Crystal record: ZnCd2O3 (Cc)

ZnCd2O3 was derived from MgCd2O3 (Cc) by replacing Mg by Zn.

How was it computed?
Structure relaxed by r2SCAN in our DFT code. Also run on that structure: the hybrid HSE06 (our DFT code). Relaxed separately: PBEsol (our DFT code).

Computing times, on virtual CPUs of a shared Intel Xeon server
Method | k-points | One run
r2SCAN (our DFT code) | 7×7×6 | 6.8 min on 1 CPU
r2SCAN (VASP) | 7×7×6 | not given
PBEsol (our DFT code) | 7×7×6 | 4.4 min on 1 CPU
SCAN+rVV10 (VASP) | 7×7×6 | not given
r2SCAN (our DFT code, second run) | 7×7×6 | 2.2 min on 4 CPUs
HSE12 (our DFT code) | 4×4×3 | 2.1 min on 2 CPUs
HSE06 (our DFT code) | 7×7×6 | 2.9 min on 8 CPUs
One run is the wall time to compute the 12-atom cell from scratch, at fixed geometry with those k-points, plus any analysis of its bands, orbitals and charges, which differs between methods.

What does the calculation predict?
Property | Method and value
Band gap (eV) | r2SCAN gives 0.22, HSE06 gives 1.26, PBEsol gives 0.00
Formation energy (eV/atom) | r2SCAN gives −1.309, PBEsol gives −1.149
Volume per atom (Å³) | r2SCAN gives 14.60, PBEsol gives 14.48
Harmonic-mean electron mass (m_e) | HSE06 gives 0.173
Harmonic-mean hole mass (m_e) | HSE06 gives 0.51

The r2SCAN gap is so narrow that the bands may be crossed or inverted. The hybrid HSE12 in our DFT code disagrees on the band gap, giving 1.69 eV.

What is known of its stability?
At 0 K, the machine-learned potential MACE-MPA-0 finds no imaginary vibration at the zone centre.

Where are the atoms?
data_ZnCd2O3
_symmetry_space_group_name_H-M 'Cc'
_symmetry_Int_Tables_number 9
_cell_length_a 5.964
_cell_length_b 10.464
_cell_length_c 5.914
_cell_angle_alpha 90
_cell_angle_beta 108.32
_cell_angle_gamma 90
loop_
_atom_site_label
_atom_site_fract_x
_atom_site_fract_y
_atom_site_fract_z
O1 0.3902 0.4321 0.1489
O2 0.3829 0.735 0.1111
O3 0.3489 0.0858 0.1109
Zn1 0.0017 0.0792 0.0021
Cd1 0.4985 0.2577 0.0015
Cd2 0.0026 0.416 0.0009

Zn has 4 O at 1.97 to 1.99 Å; Cd has 4 O at 2.19 to 2.21 Å.